Tetragonal Cu2PbSnSe4 from first principles

Cu2PbSnSe4 was built from Ag2PbGeSe4 (I-4; itself made from AgGaSe2 by substitution) by replacing Ag by Cu, then replacing Ge by Sn.

Structure relaxed by PBE in the program GPAW. Also run on that structure: r2SCAN (VASP). Relaxed separately: the machine-learned potential PET-OMat-S+D3(BJ).

Computing times, on virtual CPUs of a shared server
Method | k-points | One run
PBE (GPAW) | 6×6×6 | 4.2 min on 2 CPUs
r2SCAN (VASP) | 6×6×6 | not given
PET-OMat-S+D3(BJ) | n/a | under 1 s on 1 CPU
One run is the wall time to compute the 8-atom cell from scratch, at fixed geometry with those k-points, plus any analysis of its bands, orbitals and charges, which differs between methods.

Spin-orbit coupling is left out of the properties listed below, though the crystal holds Pb.

The crystal is tetragonal (I-4). Its primitive cell in extended XYZ format, in Å:
8
Lattice="0 6.102 -4.2554 0 6.102 4.2554 4.2554 -6.102 0" pbc="T T T"
Sn 0 6.102 0
Se 2.22 4.704 -0.313
Se 0.313 7.5 2.22
Se 2.035 -1.398 0.313
Se 3.942 1.398 -2.22
Cu 0 0 0
Cu 2.128 3.051 -2.128
Pb 2.128 3.051 2.128

Cu has 4 Se at 2.46 to 2.49 Å; Sn has 4 Se at 2.64 Å; Pb has 4 Se at 2.95 Å.

At 0 K, PET-OMat-S+D3(BJ) finds it unstable against strain.

Band gap (eV): PBE gives 0.00, r2SCAN gives 0.13
Formation energy (eV/atom): PBE gives −0.268, PET-OMat-S+D3(BJ) gives −0.199
Volume per atom (Å³): PBE gives 27.62, PET-OMat-S+D3(BJ) gives 26.40

It has no band gap in PBE.